Relaxed structures from a DFT study of In on B's site in BN (F-43m); neutral

They can include metastable forms, forms that only their symmetry keeps from distorting, and reference structures, such as a clean host or a free molecule. Many lattices were held, and may come from another functional.

A supercell with the defect (31 B, 1 In and 32 N atoms), relaxed in r2SCAN:
64
Lattice="0 7.2267 0 -7.2267 0 0 0 0 7.2267" pbc="T T T"
B -3.613 0 0
In 0 0 0
B -5.368 1.858 0.035
B -3.613 3.613 0
B 0 3.613 0
B -1.858 5.368 0.035
N -2.711 0.901 0.901
N -4.483 2.744 0.907
N -0.901 2.711 0.901
N -6.326 4.516 0.901
N -2.744 4.482 0.907
N -4.516 6.326 0.901
N -6.127 1.1 1.1
N -1.1 6.127 1.1
B -3.603 1.813 1.813
B -5.414 3.624 1.813
B -1.813 3.602 1.813
B -3.624 5.414 1.813
B -5.368 0.035 1.858
B -7.192 1.858 1.858
B -0.035 5.368 1.858
B -1.858 7.192 1.858
N -4.483 0.907 2.744
N -0.901 0.901 2.711
N -6.32 2.744 2.744
N -2.71 2.71 2.71
N -4.517 4.517 2.71
N -0.907 4.482 2.744
N -6.326 6.326 2.711
N -2.744 6.32 2.744
B -3.613 0 3.613
B 0 0 3.613
B -5.414 1.813 3.624
B -1.813 1.813 3.602
B -3.613 3.613 3.613
B 0 3.613 3.613
B -5.414 5.414 3.602
B -1.813 5.414 3.624
N -6.326 0.901 4.516
N -2.744 0.907 4.482
N -4.517 2.71 4.517
N -0.907 2.744 4.482
N -6.32 4.482 4.482
N -2.71 4.517 4.517
N -4.483 6.32 4.482
N -0.901 6.326 4.516
B -1.858 0.035 5.368
B -3.624 1.813 5.414
B -0.035 1.858 5.368
B -5.414 3.602 5.414
B -1.813 3.624 5.414
B -7.192 5.368 5.368
B -3.603 5.414 5.414
B -5.368 7.192 5.368
N -1.1 1.1 6.127
N -6.127 6.127 6.127
N -4.516 0.901 6.326
N -6.326 2.711 6.326
N -2.744 2.744 6.32
N -4.483 4.482 6.32
N -0.901 4.516 6.326
N -2.711 6.326 6.326
B -1.858 1.858 7.192
B -5.368 5.368 7.192

A supercell with the defect (107 B, 1 In and 108 N atoms), relaxed in r2SCAN:
216
Lattice="0 10.84 0 -10.84 0 0 0 0 10.84" pbc="T T T"
B -7.22 0 0
B -3.62 0 0
In 0 0 0
B -5.42 1.811 0
B -8.973 1.867 0.036
B -7.204 3.636 0.004
B 0 3.62 0
B -9.029 5.42 0
B -5.42 5.42 0
B -1.811 5.42 0
B -3.636 7.204 0.004
B 0 7.22 0
B -5.42 9.029 0
B -1.867 8.973 0.037
N -6.319 0.907 0.907
N -2.717 0.901 0.901
N -4.521 2.715 0.905
N -0.901 2.717 0.901
N -8.08 2.76 0.911
N -9.933 4.521 0.907
N -6.312 4.528 0.906
N -2.715 4.521 0.905
N -8.125 6.319 0.905
N -4.528 6.312 0.906
N -0.907 6.319 0.907
N -9.939 8.123 0.901
N -6.32 8.125 0.905
N -2.761 8.079 0.911
N -8.123 9.939 0.901
N -4.521 9.933 0.907
N -9.734 1.106 1.106
N -1.106 9.734 1.106
B -5.42 0 1.811
B -7.202 1.821 1.821
B -3.617 1.808 1.808
B -9.019 3.638 1.821
B -5.416 3.619 1.81
B -1.808 3.617 1.808
B -7.221 5.424 1.81
B -3.619 5.416 1.81
B 0 5.42 1.811
B -9.032 7.223 1.808
B -5.424 7.222 1.81
B -1.821 7.203 1.821
B -7.223 9.032 1.808
B -3.638 9.019 1.821
B -8.973 0.037 1.866
B -10.803 1.867 1.866
B -0.037 8.973 1.867
B -1.867 10.803 1.867
N -4.521 0.905 2.715
N -0.901 0.901 2.717
N -6.313 2.719 2.719
N -2.71 2.71 2.71
N -8.121 4.527 2.719
N -4.517 4.517 2.714
N -0.905 4.521 2.715
N -9.935 6.319 2.715
N -6.323 6.323 2.714
N -2.719 6.313 2.719
N -8.13 8.13 2.71
N -4.527 8.121 2.719
N -9.939 9.939 2.717
N -6.32 9.935 2.715
N -8.08 0.911 2.76
N -9.929 2.76 2.76
N -0.911 8.079 2.761
N -2.761 9.929 2.761
B -7.204 0.004 3.635
B 0 0 3.62
B -9.019 1.821 3.637
B -5.416 1.811 3.618
B -1.808 1.808 3.617
B -10.836 3.636 3.635
B -7.221 3.619 3.619
B -3.614 3.614 3.614
B -9.029 5.424 3.618
B -5.42 5.42 3.616
B -1.81 5.416 3.619
B -7.226 7.226 3.614
B -3.619 7.221 3.619
B -0.004 7.204 3.636
B -9.032 9.032 3.617
B -5.424 9.03 3.619
B -1.821 9.019 3.638
B -3.636 10.836 3.636
N -9.933 0.907 4.521
N -6.312 0.906 4.528
N -2.715 0.905 4.521
N -8.121 2.719 4.527
N -4.517 2.713 4.517
N -0.905 2.715 4.521
N -9.934 4.528 4.528
N -6.321 4.519 4.519
N -2.714 4.517 4.517
N -8.127 6.323 4.517
N -4.519 6.321 4.519
N -0.906 6.312 4.528
N -9.935 8.125 4.521
N -6.323 8.127 4.517
N -2.719 8.121 4.527
N -8.125 9.935 4.521
N -4.528 9.934 4.528
N -0.907 9.933 4.521
B -9.029 0 5.42
B -5.42 0 5.42
B -1.811 0 5.42
B -7.221 1.811 5.424
B -3.618 1.811 5.416
B 0 1.811 5.42
B -9.029 3.619 5.424
B -5.42 3.616 5.42
B -1.81 3.619 5.416
B -7.224 5.42 5.42
B -3.616 5.42 5.42
B 0 5.42 5.42
B -9.029 7.222 5.416
B -5.42 7.224 5.42
B -1.81 7.222 5.424
B -7.221 9.03 5.416
B -3.619 9.03 5.424
B 0 9.029 5.42
N -8.125 0.905 6.32
N -4.528 0.906 6.312
N -0.907 0.907 6.319
N -9.935 2.715 6.32
N -6.323 2.713 6.323
N -2.719 2.719 6.313
N -8.127 4.517 6.323
N -4.519 4.519 6.321
N -0.906 4.528 6.312
N -9.934 6.312 6.312
N -6.321 6.321 6.321
N -2.714 6.323 6.323
N -8.121 8.121 6.313
N -4.517 8.127 6.323
N -0.905 8.125 6.32
N -9.933 9.933 6.319
N -6.312 9.934 6.312
N -2.715 9.935 6.32
B -3.635 0.004 7.204
B 0 0 7.22
B -9.032 1.808 7.223
B -5.424 1.811 7.221
B -1.821 1.821 7.202
B -7.226 3.614 7.226
B -3.619 3.619 7.221
B -0.004 3.636 7.204
B -9.029 5.416 7.221
B -5.42 5.42 7.224
B -1.81 5.424 7.221
B -10.836 7.205 7.204
B -7.221 7.221 7.221
B -3.614 7.226 7.226
B -9.019 9.019 7.202
B -5.416 9.03 7.221
B -1.808 9.032 7.223
B -7.204 10.836 7.204
N -9.939 0.901 8.123
N -6.32 0.905 8.125
N -2.76 0.911 8.08
N -8.13 2.71 8.13
N -4.527 2.719 8.121
N -0.911 2.76 8.08
N -9.935 4.521 8.125
N -6.323 4.517 8.127
N -2.719 4.527 8.121
N -8.121 6.313 8.121
N -4.517 6.323 8.127
N -0.905 6.319 8.125
N -9.929 8.08 8.08
N -6.313 8.121 8.121
N -2.71 8.13 8.13
N -8.08 9.929 8.08
N -4.521 9.935 8.125
N -0.901 9.939 8.123
B -5.42 0 9.029
B -1.866 0.037 8.973
B -7.223 1.808 9.032
B -3.637 1.821 9.019
B -0.036 1.867 8.973
B -9.032 3.617 9.032
B -5.424 3.619 9.029
B -1.821 3.638 9.019
B -7.221 5.416 9.029
B -3.618 5.424 9.029
B 0 5.42 9.029
B -9.019 7.203 9.019
B -5.416 7.222 9.029
B -1.808 7.223 9.032
B -10.803 8.974 8.973
B -7.202 9.019 9.019
B -3.617 9.032 9.032
B -8.973 10.804 8.973
N -1.106 1.106 9.734
N -9.734 9.734 9.734
N -8.123 0.901 9.939
N -4.521 0.907 9.933
N -9.939 2.717 9.939
N -6.32 2.715 9.935
N -2.76 2.76 9.929
N -8.125 4.521 9.935
N -4.528 4.528 9.934
N -0.907 4.521 9.933
N -9.933 6.319 9.933
N -6.312 6.312 9.934
N -2.715 6.319 9.935
N -8.08 8.08 9.929
N -4.521 8.125 9.935
N -0.901 8.123 9.939
N -6.319 9.933 9.933
N -2.717 9.939 9.939
B -1.866 1.867 10.803
B -3.635 3.636 10.836
B -7.204 7.205 10.836
B -8.973 8.974 10.803

A supercell with the defect (31 B, 1 In and 32 N atoms), relaxed in HSE06 with r2SCAN's correction to the forces for the k-mesh:
64
Lattice="0 7.1949 0 -7.1949 0 0 0 0 7.1949" pbc="T T T"
B -5.343 1.851 0.032
B -1.849 5.345 0.032
N -2.7 0.896 0.898
N -4.464 2.731 0.904
N -0.898 2.698 0.898
N -6.299 4.495 0.898
N -2.733 4.462 0.904
N -4.497 6.297 0.898
N -6.101 1.094 1.096
N -1.096 6.099 1.096
B -5.344 0.034 1.849
B -3.586 1.806 1.804
B -7.161 1.851 1.849
B -5.389 3.608 1.804
B -1.804 3.588 1.804
B -0.032 5.345 1.849
B -3.607 5.391 1.804
B -1.849 7.163 1.849
N -4.464 0.902 2.733
N -0.898 0.896 2.7
N -6.293 2.731 2.733
N -2.699 2.697 2.699
N -4.498 4.496 2.699
N -0.904 4.462 2.733
N -6.299 6.297 2.7
N -2.733 6.291 2.733
B -7.194 0.001 3.597
B -3.596 0.001 3.596
B -5.389 1.806 3.607
B -1.804 1.806 3.586
B -7.194 3.598 3.596
B -3.596 3.598 3.596
B -5.389 5.391 3.586
B -1.804 5.391 3.607
N -6.299 0.896 4.497
N -2.733 0.902 4.464
N -4.498 2.697 4.498
N -0.904 2.731 4.464
N -6.293 4.462 4.464
N -2.699 4.496 4.498
N -4.464 6.291 4.464
N -0.898 6.297 4.497
B -1.849 0.034 5.344
B -0.032 1.851 5.343
B -7.161 5.345 5.344
B -5.343 7.163 5.343
B -3.607 1.806 5.389
B -5.389 3.588 5.389
B -1.804 3.608 5.389
B -3.586 5.391 5.389
N -1.096 1.094 6.101
N -6.101 6.099 6.101
N -4.497 0.896 6.299
N -6.299 2.698 6.299
N -2.733 2.731 6.293
N -4.464 4.462 6.293
N -0.898 4.495 6.299
N -2.7 6.297 6.299
In -7.194 0.001 7.194
B -3.597 0.001 7.194
B -1.849 1.851 7.161
B -7.194 3.598 7.194
B -3.596 3.598 7.194
B -5.344 5.345 7.161

A supercell with the defect (31 B, 1 In and 32 N atoms), relaxed in PBEsol with r2SCAN's correction to the forces for the k-mesh:
64
Lattice="0 7.2134 0 -7.2134 0 0 0 0 7.2134" pbc="T T T"
In 0 0 -0.001
B -5.358 1.856 0.03
B -1.854 5.36 0.03
N -2.707 0.899 0.901
N -4.475 2.738 0.907
N -0.901 2.705 0.901
N -6.315 4.507 0.901
N -2.74 4.473 0.907
N -4.509 6.313 0.901
N -6.116 1.098 1.099
N -1.1 6.113 1.1
B -3.596 1.811 1.809
B -5.403 3.617 1.809
B -1.809 3.598 1.809
B -3.615 5.405 1.809
B -5.358 0.032 1.854
B -7.181 1.856 1.854
B -0.03 5.36 1.854
B -1.854 7.183 1.854
N -4.475 0.905 2.74
N -0.901 0.899 2.707
N -6.309 2.738 2.74
N -2.706 2.704 2.706
N -4.51 4.507 2.706
N -0.907 4.473 2.74
N -6.315 6.313 2.707
N -2.74 6.307 2.74
B -7.212 0.001 3.606
B -3.606 0.001 3.606
B -5.403 1.811 3.615
B -1.808 1.811 3.596
B -7.212 3.608 3.606
B -3.606 3.608 3.606
B -5.403 5.405 3.596
B -1.809 5.405 3.615
N -6.315 0.899 4.509
N -2.74 0.905 4.475
N -4.509 2.704 4.509
N -0.907 2.738 4.475
N -6.309 4.473 4.475
N -2.706 4.507 4.51
N -4.475 6.307 4.475
N -0.901 6.313 4.509
B -1.854 0.032 5.358
B -3.615 1.811 5.403
B -0.03 1.856 5.358
B -5.403 3.598 5.403
B -1.809 3.617 5.403
B -7.181 5.36 5.358
B -3.596 5.405 5.403
B -5.358 7.184 5.358
N -1.099 1.098 6.116
N -6.116 6.114 6.116
N -4.509 0.899 6.315
N -6.315 2.705 6.315
N -2.74 2.738 6.309
N -4.475 4.473 6.309
N -0.901 4.507 6.315
N -2.707 6.313 6.315
B -3.606 0.001 7.212
B -1.854 1.856 7.181
B -7.212 3.608 7.212
B -3.606 3.608 7.212
B -5.358 5.36 7.181
